Relaxed structures: TiMoSSe3

In TiMoSSe3, every Mo atom was replaced by Zr, W or Re. Each began in the structure of TiMoSSe3, and the atoms and the lattice relaxed within its symmetry.

TiMoSSe3 (P3m1), relaxed in LDA (VASP):
{"group": "P3m1", "cell": {"a": 3.294, "c": 12.256}, "sites": [["Mo", "1b", "1/3", "2/3", 0.2474], ["S", "1b", "1/3", "2/3", 0.876], ["Se", "1b", "1/3", "2/3", 0.6224], ["Se", "1c", "2/3", "1/3", 0.1132], ["Se", "1c", "2/3", "1/3", 0.3815], ["Ti", "1c", "2/3", "1/3", 0.7596]]}

TiMoSSe3 (P3m1), relaxed in BEEF-vdW (VASP):
{"group": "P3m1", "cell": {"a": 3.385, "c": 13.556}, "sites": [["Mo", "1b", "1/3", "2/3", 0.2464], ["S", "1b", "1/3", "2/3", 0.866], ["Se", "1b", "1/3", "2/3", 0.6343], ["Se", "1c", "2/3", "1/3", 0.1241], ["Se", "1c", "2/3", "1/3", 0.3687], ["Ti", "1c", "2/3", "1/3", 0.7604]]}

TiZrSSe3 (P3m1), relaxed in r2SCAN+D3(BJ) (our DFT code):
{"group": "P3m1", "cell": {"a": 3.558, "c": 12.651}, "sites": [["S", "1b", "1/3", "2/3", 0.8683], ["Se", "1b", "1/3", "2/3", 0.6303], ["Se", "1c", "2/3", "1/3", 0.112], ["Se", "1c", "2/3", "1/3", 0.382], ["Ti", "1c", "2/3", "1/3", 0.7603], ["Zr", "1b", "1/3", "2/3", 0.2471]]}

TiZrSSe3 (P3m1), relaxed in rVV10 (our DFT code):
{"group": "P3m1", "cell": {"a": 3.605, "c": 12.606}, "sites": [["S", "1b", "1/3", "2/3", 0.8696], ["Se", "1b", "1/3", "2/3", 0.6281], ["Se", "1c", "2/3", "1/3", 0.1092], ["Se", "1c", "2/3", "1/3", 0.3845], ["Ti", "1c", "2/3", "1/3", 0.7617], ["Zr", "1b", "1/3", "2/3", 0.2469]]}

TiZrSSe3 (P3m1), relaxed in LDA (VASP):
{"group": "P3m1", "cell": {"a": 3.496, "c": 12.095}, "sites": [["S", "1b", "1/3", "2/3", 0.8723], ["Se", "1b", "1/3", "2/3", 0.6258], ["Se", "1c", "2/3", "1/3", 0.1051], ["Se", "1c", "2/3", "1/3", 0.3883], ["Ti", "1c", "2/3", "1/3", 0.7617], ["Zr", "1b", "1/3", "2/3", 0.2469]]}

TiZrSSe3 (P3m1), relaxed in BEEF-vdW (VASP):
{"group": "P3m1", "cell": {"a": 3.592, "c": 13.65}, "sites": [["S", "1b", "1/3", "2/3", 0.86], ["Se", "1b", "1/3", "2/3", 0.6372], ["Se", "1c", "2/3", "1/3", 0.1208], ["Se", "1c", "2/3", "1/3", 0.374], ["Ti", "1c", "2/3", "1/3", 0.7605], ["Zr", "1b", "1/3", "2/3", 0.2475]]}

TiZrSSe3 (P3m1), relaxed in HSE06+D3(BJ) (our DFT code):
{"group": "P3m1", "cell": {"a": 3.504, "c": 12.239}, "sites": [["S", "1b", "1/3", "2/3", 0.8715], ["Se", "1b", "1/3", "2/3", 0.627], ["Se", "1c", "2/3", "1/3", 0.1077], ["Se", "1c", "2/3", "1/3", 0.3867], ["Ti", "1c", "2/3", "1/3", 0.7599], ["Zr", "1b", "1/3", "2/3", 0.2472]]}

TiWSSe3 (P3m1), relaxed in rVV10 (our DFT code):
{"group": "P3m1", "cell": {"a": 3.398, "c": 12.77}, "sites": [["S", "1b", "1/3", "2/3", 0.8735], ["Se", "1b", "1/3", "2/3", 0.6265], ["Se", "1c", "2/3", "1/3", 0.115], ["Se", "1c", "2/3", "1/3", 0.3778], ["Ti", "1c", "2/3", "1/3", 0.7609], ["W", "1b", "1/3", "2/3", 0.2464]]}

TiWSSe3 (P3m1), relaxed in LDA (VASP):
{"group": "P3m1", "cell": {"a": 3.293, "c": 12.344}, "sites": [["S", "1b", "1/3", "2/3", 0.8755], ["Se", "1b", "1/3", "2/3", 0.6235], ["Se", "1c", "2/3", "1/3", 0.1128], ["Se", "1c", "2/3", "1/3", 0.3812], ["Ti", "1c", "2/3", "1/3", 0.76], ["W", "1b", "1/3", "2/3", 0.247]]}

TiWSSe3 (P3m1), relaxed in BEEF-vdW (VASP):
{"group": "P3m1", "cell": {"a": 3.381, "c": 13.609}, "sites": [["S", "1b", "1/3", "2/3", 0.8655], ["Se", "1b", "1/3", "2/3", 0.6345], ["Se", "1c", "2/3", "1/3", 0.1241], ["Se", "1c", "2/3", "1/3", 0.3692], ["Ti", "1c", "2/3", "1/3", 0.7601], ["W", "1b", "1/3", "2/3", 0.2466]]}

TiWSSe3 (P3m1), relaxed in HSE06+D3(BJ) (our DFT code):
{"group": "P3m1", "cell": {"a": 3.29, "c": 12.223}, "sites": [["S", "1b", "1/3", "2/3", 0.8768], ["Se", "1b", "1/3", "2/3", 0.6232], ["Se", "1c", "2/3", "1/3", 0.112], ["Se", "1c", "2/3", "1/3", 0.3817], ["Ti", "1c", "2/3", "1/3", 0.7595], ["W", "1b", "1/3", "2/3", 0.2468]]}

TiReSSe3 (P3m1), spin-polarized, unstable to distortion according to a learned potential, relaxed in r2SCAN+D3(BJ) (our DFT code):
{"group": "P3m1", "cell": {"a": 3.386, "c": 12.254}, "sites": [["Re", "1b", "1/3", "2/3", 0.2467], ["S", "1b", "1/3", "2/3", 0.8762], ["Se", "1b", "1/3", "2/3", 0.6242], ["Se", "1c", "2/3", "1/3", 0.118], ["Se", "1c", "2/3", "1/3", 0.3755], ["Ti", "1c", "2/3", "1/3", 0.7594]]}

TiReSSe3 (P3m1), spin-polarized, unstable to distortion according to a learned potential, relaxed in rVV10 (our DFT code):
{"group": "P3m1", "cell": {"a": 3.442, "c": 12.312}, "sites": [["Re", "1b", "1/3", "2/3", 0.2466], ["S", "1b", "1/3", "2/3", 0.8768], ["Se", "1b", "1/3", "2/3", 0.6229], ["Se", "1c", "2/3", "1/3", 0.1163], ["Se", "1c", "2/3", "1/3", 0.3773], ["Ti", "1c", "2/3", "1/3", 0.7602]]}

TiReSSe3 (P3m1), spin-polarized, unstable to distortion according to a learned potential, relaxed in LDA (VASP):
{"group": "P3m1", "cell": {"a": 3.323, "c": 11.887}, "sites": [["Re", "1b", "1/3", "2/3", 0.2472], ["S", "1b", "1/3", "2/3", 0.8791], ["Se", "1b", "1/3", "2/3", 0.6196], ["Se", "1c", "2/3", "1/3", 0.1127], ["Se", "1c", "2/3", "1/3", 0.3824], ["Ti", "1c", "2/3", "1/3", 0.759]]}

TiReSSe3 (P3m1), spin-polarized, unstable to distortion according to a learned potential, relaxed in BEEF-vdW (VASP):
{"group": "P3m1", "cell": {"a": 3.431, "c": 12.672}, "sites": [["Re", "1b", "1/3", "2/3", 0.2471], ["S", "1b", "1/3", "2/3", 0.8722], ["Se", "1b", "1/3", "2/3", 0.6266], ["Se", "1c", "2/3", "1/3", 0.1221], ["Se", "1c", "2/3", "1/3", 0.3724], ["Ti", "1c", "2/3", "1/3", 0.7595]]}

TiReSSe3 (P3m1), spin-polarized, unstable to distortion according to a learned potential, relaxed in HSE06+D3(BJ) (our DFT code):
{"group": "P3m1", "cell": {"a": 3.324, "c": 11.852}, "sites": [["Re", "1b", "1/3", "2/3", 0.247], ["S", "1b", "1/3", "2/3", 0.8797], ["Se", "1b", "1/3", "2/3", 0.6202], ["Se", "1c", "2/3", "1/3", 0.1134], ["Se", "1c", "2/3", "1/3", 0.3808], ["Ti", "1c", "2/3", "1/3", 0.759]]}

TiZrSSe3 (P3m1), held on the lattice of TiMoSSe3, relaxed in r2SCAN+D3(BJ) (our DFT code):
{"group": "P3m1", "cell": {"a": 3.351, "c": 12.648}, "sites": [["S", "1b", "1/3", "2/3", 0.8725], ["Se", "1b", "1/3", "2/3", 0.6274], ["Se", "1c", "2/3", "1/3", 0.1068], ["Se", "1c", "2/3", "1/3", 0.3867], ["Ti", "1c", "2/3", "1/3", 0.7598], ["Zr", "1b", "1/3", "2/3", 0.2468]]}

TiZrSSe3 (P3m1), held on the lattice of TiMoSSe3, relaxed in rVV10 (our DFT code):
{"group": "P3m1", "cell": {"a": 3.402, "c": 12.725}, "sites": [["S", "1b", "1/3", "2/3", 0.8731], ["Se", "1b", "1/3", "2/3", 0.6265], ["Se", "1c", "2/3", "1/3", 0.1047], ["Se", "1c", "2/3", "1/3", 0.3882], ["Ti", "1c", "2/3", "1/3", 0.7609], ["Zr", "1b", "1/3", "2/3", 0.2466]]}

TiZrSSe3 (P3m1), held on the lattice of TiMoSSe3, relaxed in LDA (VASP):
{"group": "P3m1", "cell": {"a": 3.294, "c": 12.256}, "sites": [["S", "1b", "1/3", "2/3", 0.8762], ["Se", "1b", "1/3", "2/3", 0.6239], ["Se", "1c", "2/3", "1/3", 0.0995], ["Se", "1c", "2/3", "1/3", 0.3932], ["Ti", "1c", "2/3", "1/3", 0.7607], ["Zr", "1b", "1/3", "2/3", 0.2464]]}

TiZrSSe3 (P3m1), held on the lattice of TiMoSSe3, relaxed in BEEF-vdW (VASP):
{"group": "P3m1", "cell": {"a": 3.385, "c": 13.56}, "sites": [["S", "1b", "1/3", "2/3", 0.8652], ["Se", "1b", "1/3", "2/3", 0.6338], ["Se", "1c", "2/3", "1/3", 0.1144], ["Se", "1c", "2/3", "1/3", 0.3796], ["Ti", "1c", "2/3", "1/3", 0.7599], ["Zr", "1b", "1/3", "2/3", 0.2471]]}

TiZrSSe3 (P3m1), held on the lattice of TiMoSSe3, relaxed in HSE06+D3(BJ) (our DFT code):
{"group": "P3m1", "cell": {"a": 3.289, "c": 12.21}, "sites": [["S", "1b", "1/3", "2/3", 0.876], ["Se", "1b", "1/3", "2/3", 0.6234], ["Se", "1c", "2/3", "1/3", 0.102], ["Se", "1c", "2/3", "1/3", 0.3922], ["Ti", "1c", "2/3", "1/3", 0.7592], ["Zr", "1b", "1/3", "2/3", 0.2472]]}
